Crystal record: Mg2Ge2P3Sb (C2)

Mg2Ge2P3Sb was modelled from Cd2Sn2P3Sb (C2) by replacing Sn by Ge, then replacing Cd by Mg.

We optimised the atoms and lattice with plane-wave r2SCAN in our DFT code, keeping the symmetry. We then ran the hybrid HSE06 (VASP) on the result. For comparison we relaxed it with PBEsol (our DFT code).

Computing times, on virtual CPUs of a shared AMD EPYC server
Method | k-points | One run
r2SCAN (our DFT code) | 5×5×5 | 1.7 min on 1 CPU
PBEsol (our DFT code) | 5×5×5 | 58 s on 1 CPU
MS1 (VASP) | 5×5×5 | not given
SCAN (GPAW) | 5×5×5 | not given
HSE06 (VASP) | 3×3×3 | not given
HISS+SOC (our DFT code) | 3×3×3 | 4.5 min on 8 CPUs
One run is the wall time to compute the 8-atom cell from scratch, at fixed geometry with those k-points, plus any analysis of its bands, orbitals and charges, which differs between methods. Semilocal runs correct the energies, forces and stresses of HISS+SOC (our DFT code) for a coarse k-mesh, and a single run's time leaves them out.

Spin-orbit coupling is left out of the properties listed below, though the crystal holds Sb. The formation energy's elemental references include orthorhombic P.

Property | r2SCAN | HSE06 | PBEsol
Band gap (eV) | 1.32 | 1.64 | 0.88
Formation energy (eV/atom) | −0.307 | n/a | −0.211
Volume per atom (Å³) | 24.07 | n/a | 23.87
Bulk modulus (GPa) | n/a | n/a | 60
Harmonic-mean electron mass (m_e) | 0.243 | n/a | 0.193
Harmonic-mean hole mass (m_e) | 0.26 | n/a | 0.21

In r2SCAN the gap is direct; the valence edge is mainly P p and Sb p.

At 0 K, r2SCAN finds no imaginary vibration at the zone centre.

data_Mg2Ge2P3Sb
_symmetry_space_group_name_H-M 'C2'
_symmetry_Int_Tables_number 5
_cell_length_a 12.348
_cell_length_b 5.876
_cell_length_c 5.985
_cell_angle_alpha 90
_cell_angle_beta 117.53
_cell_angle_gamma 90
loop_
_atom_site_label
_atom_site_fract_x
_atom_site_fract_y
_atom_site_fract_z
P1 0 0.7486 0.5
P2 0.2504 0.2757 0.7149
Mg1 0.3617 0.4967 0.1342
Ge1 0.3704 0.0352 0.6057
Sb1 0 0.2861 0

Mg has 3 P at 2.53 to 2.59 and 1 Sb at 2.78 Å; Ge has 3 P at 2.34 to 2.36 and 1 Sb at 2.60 Å.